Relaxed structures: GeSc2SeTe3

Films of GeSc2SeTe3 with (100) faces were cut to different thicknesses. Each has the bulk's composition, and bare surfaces. Indices refer to the conventional cell of the ordered crystal (Imm2). The in-plane lattice was held at the bulk's, and all atoms relaxed.

The (100) surface of GeSc2SeTe3 (Imm2), 5.8 Å film, relaxed in PBE:
14
Lattice="5.8877 0 0 0 11.5006 0 0 0 15.9018" pbc="T T F"
Te 2.944 8.824 5.991
Te 0 5.753 6.219
Te 0 0.055 6.562
Ge 2.944 5.512 6.585
Se 2.944 2.731 6.671
Sc 0 8.657 6.714
Sc 2.944 0.094 6.892
Sc 0 5.845 9.01
Sc 2.944 2.907 9.188
Se 0 8.482 9.231
Te 2.944 5.805 9.339
Ge 0 11.262 9.317
Te 2.944 0.003 9.683
Te 0 3.074 9.911

The (100) surface of GeSc2SeTe3 (Imm2), 8.7 Å film, relaxed in PBE:
21
Lattice="5.8877 0 0 0 11.5006 0 0 0 18.8035" pbc="T T F"
Te 2.944 8.795 6.091
Te 0 0.015 6.32
Te 0 5.823 6.447
Sc 2.944 0.122 6.585
Ge 2.944 5.282 6.633
Se 2.944 2.731 6.716
Sc 0 8.673 6.815
Ge 0 0.175 9.402
Sc 2.944 2.893 9.402
Te 0 2.986 9.402
Sc 0 5.841 9.402
Te 2.944 5.875 9.402
Se 0 8.567 9.402
Te 2.944 11.41 9.402
Sc 0 8.673 11.988
Se 2.944 2.731 12.088
Sc 2.944 0.122 12.218
Ge 2.944 5.282 12.17
Te 0 5.823 12.356
Te 0 0.015 12.484
Te 2.944 8.795 12.713

The (100) surface of GeSc2SeTe3 (Imm2), 11.6 Å film, relaxed in PBE:
28
Lattice="5.8877 0 0 0 11.5006 0 0 0 21.7053" pbc="T T F"
Te 2.944 8.835 6.086
Te 0 0.032 6.314
Te 0 5.8 6.295
Ge 2.944 5.375 6.569
Sc 2.944 0.146 6.715
Se 2.944 2.741 6.75
Sc 0 8.646 6.862
Ge 0 0.171 9.109
Sc 0 5.836 9.136
Te 2.944 5.764 9.3
Sc 2.944 2.864 9.374
Se 0 8.463 9.4
Te 2.944 11.423 9.5
Te 0 2.908 9.622
Te 2.944 8.658 12.083
Te 0 5.673 12.206
Se 2.944 2.713 12.305
Sc 0 8.614 12.332
Te 0 0.014 12.405
Sc 2.944 0.086 12.569
Ge 2.944 5.921 12.596
Sc 2.944 2.896 14.844
Sc 0 5.897 14.99
Se 0 8.491 14.955
Ge 0 11.125 15.137
Te 2.944 0.05 15.411
Te 2.944 5.782 15.391
Te 0 3.084 15.62

The (100) surface of GeSc2SeTe3 (Imm2), 14.5 Å film, relaxed in PBE:
35
Lattice="5.8877 0 0 0 11.5006 0 0 0 24.6071" pbc="T T F"
Te 2.944 8.822 6.124
Te 0 0.026 6.263
Te 0 5.83 6.413
Sc 2.944 0.152 6.606
Ge 2.944 5.347 6.623
Se 2.944 2.764 6.76
Sc 0 8.676 6.911
Ge 0 0.186 9.188
Sc 0 5.89 9.292
Sc 2.944 2.879 9.399
Te 2.944 5.828 9.379
Te 2.944 11.428 9.397
Se 0 8.537 9.47
Te 0 2.97 9.564
Te 0 0.003 12.304
Se 2.944 2.707 12.304
Ge 2.944 5.287 12.304
Te 0 5.72 12.304
Sc 0 8.634 12.304
Te 2.944 8.625 12.304
Sc 2.944 11.492 12.304
Te 0 2.97 15.043
Se 0 8.537 15.137
Sc 2.944 2.879 15.208
Te 2.944 5.828 15.228
Te 2.944 11.428 15.21
Sc 0 5.89 15.315
Ge 0 0.186 15.42
Sc 0 8.676 17.696
Se 2.944 2.764 17.847
Sc 2.944 0.152 18.001
Ge 2.944 5.347 17.984
Te 0 5.83 18.194
Te 0 0.026 18.344
Te 2.944 8.822 18.483
